Relaxed structures: Ni2In3

A uniaxial stress strained Ni2In3 along [11-20]. Positive strain is tensile. The atoms and the rest of the lattice relaxed, so that the only stress is the imposed one.

Ni2In3 (P-3m1), -1.5% uniaxial strain along [11-20], relaxed in r2SCAN (VASP):
{"group": "C2/m", "cell": {"a": 7.633, "b": 4.312, "c": 5.33, "beta": 90.06}, "sites": [["In", "2a", 0, 0, 0], ["In", "4i", 0.165, 0.5, 0.6469], ["Ni", "4i", 0.1684, 0.5, 0.142]]}

Ni2In3 (P-3m1), -1.5% uniaxial strain along [11-20], relaxed in PBEsol (VASP):
{"group": "C2/m", "cell": {"a": 7.59, "b": 4.286, "c": 5.3, "beta": 90.05}, "sites": [["In", "2a", 0, 0, 0], ["In", "4i", 0.1648, 0.5, 0.6462], ["Ni", "4i", 0.1686, 0.5, 0.1414]]}

Ni2In3 (P-3m1), -0.75% uniaxial strain along [11-20], relaxed in r2SCAN (VASP):
{"group": "C2/m", "cell": {"a": 7.606, "b": 4.345, "c": 5.323, "beta": 90.03}, "sites": [["In", "2a", 0, 0, 0], ["In", "4i", 0.1659, 0.5, 0.6469], ["Ni", "4i", 0.1675, 0.5, 0.1419]]}

Ni2In3 (P-3m1), -0.75% uniaxial strain along [11-20], relaxed in PBEsol (VASP):
{"group": "C2/m", "cell": {"a": 7.562, "b": 4.319, "c": 5.294, "beta": 90.03}, "sites": [["In", "2a", 0, 0, 0], ["In", "4i", 0.1658, 0.5, 0.6462], ["Ni", "4i", 0.1676, 0.5, 0.1413]]}

Ni2In3 (P-3m1), +0.75% uniaxial strain along [11-20], relaxed in r2SCAN (VASP):
{"group": "C2/m", "cell": {"a": 7.56, "b": 4.411, "c": 5.309, "beta": 90.03}, "sites": [["In", "2a", 0, 0, 0], ["In", "4i", 0.1675, 0.5, 0.3533], ["Ni", "4i", 0.1659, 0.5, 0.8584]]}

Ni2In3 (P-3m1), +0.75% uniaxial strain along [11-20], relaxed in PBEsol (VASP):
{"group": "C2/m", "cell": {"a": 7.513, "b": 4.384, "c": 5.28, "beta": 90.03}, "sites": [["In", "2a", 0, 0, 0], ["In", "4i", 0.1675, 0.5, 0.354], ["Ni", "4i", 0.1658, 0.5, 0.8591]]}

Ni2In3 (P-3m1), +1.5% uniaxial strain along [11-20], relaxed in r2SCAN (VASP):
{"group": "C2/m", "cell": {"a": 7.539, "b": 4.444, "c": 5.301, "beta": 90.07}, "sites": [["In", "2a", 0, 0, 0], ["In", "4i", 0.1682, 0.5, 0.3535], ["Ni", "4i", 0.1651, 0.5, 0.8586]]}

Ni2In3 (P-3m1), +1.5% uniaxial strain along [11-20], relaxed in PBEsol (VASP):
{"group": "C2/m", "cell": {"a": 7.491, "b": 4.417, "c": 5.272, "beta": 90.07}, "sites": [["In", "2a", 0, 0, 0], ["In", "4i", 0.1684, 0.5, 0.3542], ["Ni", "4i", 0.1649, 0.5, 0.8593]]}

Ni2In3 (P-3m1), +1.5% uniaxial strain along [11-20], other dimensions held, relaxed in r2SCAN (VASP):
{"group": "C2/m", "cell": {"a": 7.583, "b": 4.444, "c": 5.316, "beta": 90.0}, "sites": [["In", "2a", 0, 0, 0], ["In", "4i", 0.1677, 0.5, 0.3533], ["Ni", "4i", 0.1655, 0.5, 0.8588]]}

Ni2In3 (P-3m1), +1.5% uniaxial strain along [11-20], other dimensions held, relaxed in PBEsol (VASP):
{"group": "C2/m", "cell": {"a": 7.537, "b": 4.417, "c": 5.287, "beta": 90.0}, "sites": [["In", "2a", 0, 0, 0], ["In", "4i", 0.1678, 0.5, 0.354], ["Ni", "4i", 0.1654, 0.5, 0.8595]]}
